Crystal record: CsCdAlP2 (C2/m)

CsCdAlP2 was derived from CsCdInP2 (C2/m) by replacing In by Al.

VASP relaxed the cell in r2SCAN, with PBE PAW potentials (Al, P, Cd, Cs_sv), a 450 eV cutoff, Gaussian smearing of 0.1 eV. That geometry also served for the hybrid HSE06 (VASP). A copy was also relaxed with PBEsol (VASP) and the machine-learned potential PET-MAD-S 1.6.

Computing times, on virtual CPUs of a shared Intel Xeon server
Method | k-points | One run
r2SCAN (VASP) | 8×8×4 | 4.2 min on 8 CPUs
PBEsol (VASP) | 8×8×4 | 5.2 min on 2 CPUs
r2SCAN+D3(BJ) (VASP) | 8×8×4 | 17 min on 2 CPUs
HSE06 (VASP) | 5×5×2 | 18 min on 16 CPUs
PET-MAD-S 1.6 | n/a | under 1 s on 1 CPU
One run is the wall time to compute the 10-atom cell from scratch, at fixed geometry with those k-points, plus any analysis of its bands, orbitals and charges, which differs between methods.

The formation energy's elemental references include orthorhombic P.

Band gap (eV): r2SCAN gives 1.41, HSE06 gives 1.74, PBEsol gives 1.02
Formation energy (eV/atom): r2SCAN gives −0.500, PBEsol gives −0.384, PET-MAD-S 1.6 gives −0.520
Volume per atom (Å³): r2SCAN gives 28.43, PBEsol gives 27.58, PET-MAD-S 1.6 gives 28.21
Bulk modulus (GPa): PET-MAD-S 1.6 gives 31
Harmonic-mean electron mass (m_e): r2SCAN gives 0.232, PBEsol gives 0.204

In r2SCAN the gap is nearly direct; the valence edge is mainly P p; the conduction edge is mainly P s and Al s.

At 0 K, PET-MAD-S 1.6 finds no imaginary vibration in a supercell of 40 atoms.

{"space_group": "C2/m (No. 12)", "abc_angstrom": [13.728, 4.146, 10.107], "angles": [90, 98.66, 90], "sites": [["P", "4i", 0.1059, 0, 0.7825], ["P", "4i", 0.3842, 0, 0.562], ["Cd", "4i", 0.1876, 0, 0.5686], ["Al", "4i", 0.4475, 0, 0.3384], ["Cs", "4i", 0.1521, 0, 0.1494]]}